Magnetic moments of SmLaFe2Sn4 (Cmcm)

The starting structure is that of LaRhSn2 (Cmcm), with the La on one of its sites replaced by Sm, and Rh replaced by Fe.

Method
VASP relaxed the atoms and the lattice in PBE, with PBE PAW potentials (Fe_pv, Sn_d, La, Sm_3), a 520 eV cutoff, Gaussian smearing of 0.1 eV and 6×6×3 k-points along the computed cell's own vectors. The spins are collinear and spin–orbit coupling is left out, so no moment has an orbital part. An atom's moment is the part within a sphere round it, so the atoms' moments needn't add up to the cell's. In a test, such moments on V to Ni lay typically 0.2 to 0.4 μB from measured ordered moments. In a test, a search of spin orders like the one below ended with antiparallel spins for three in four known antiferromagnets, and with parallel ones for seven in eight ferromagnets.

Computing times, on virtual CPUs of a shared Intel Xeon server
Method | k-points | Work | Runs | Total CPU time
PBE (VASP) | 6×6×3 | 1 cell of 16 atoms, relaxed | 9 | 18 h
A total includes any relaxation, mostly from another method's geometry, and further runs for band edges, spin states, other properties or references, whose cells and meshes can differ.

The 4f electrons of Sm are frozen in the core, as in Sm³⁺, so no computed moment includes theirs. By Hund's rules the free ion has 0.71 μB, from spin and orbit together, and a crystal's field can lower that. The PBE formation energy is against the pure elements, each relaxed by the same method, and has no fitted corrections. In a test on known compounds, such values lay typically 0.05 eV per atom from measured enthalpies, and over 0.18 in one case of ten. It doesn't show whether the crystal is stable against other compounds.

Structure
The crystal is orthorhombic (Cmcm). Its 16-atom cell in extended XYZ format, in Å:
16
Lattice="2.2584 -8.6857 0 2.2584 8.6857 0 0 0 9.6974" pbc="T T T"
Fe 2.258 -2.409 0.046
Fe 2.258 2.409 4.894
Fe 2.258 -2.409 4.803
Fe 2.258 2.409 9.652
Sn 2.258 1.561 2.424
Sn 2.258 1.296 7.273
Sn 2.258 -1.561 7.273
Sn 2.258 -1.296 2.424
Sn 2.258 5.295 8.874
Sn 2.258 -5.295 0.824
Sn 2.258 -5.295 4.025
Sn 2.258 5.295 5.673
La 2.258 -5.084 7.273
La 2.258 5.084 2.424
Sm 0 0 0
Sm 0 0 4.849

Spin moments in μB, without the 4f electrons of Sm, in the same order of atoms:
PBE: 2.02 −2.02 −2.02 2.02 0.00 0.00 0.00 0.00 −0.04 −0.04 0.04 0.04 0.00 0.00 −0.12 0.12

Results
Property | Method and value
Net spin moment of the 16-atom cell, without the 4f electrons of Sm | PBE gives 0.00 μB
Formation energy | PBE gives −0.303 eV/atom
Volume | PBE gives 23.78 Å³ per atom

In PBE the state given has antiparallel spins that cancel, and no gap or one of under 0.1 eV. Its spins started with sizes of 3 μB on Fe. The crystal was first relaxed from a start with parallel spins, and two other patterns of signs were then tried at that geometry. The lower lay 20 meV per atom of Fe below the first state, so it was relaxed in its turn and is the one given. The first had parallel spins, with a net moment of 6.92 μB for this cell. An order that wasn't tried may lie lower. The relaxation kept the symmetry of the atoms and their starting spins. Any distortions of under 0.02 Å were then averaged out.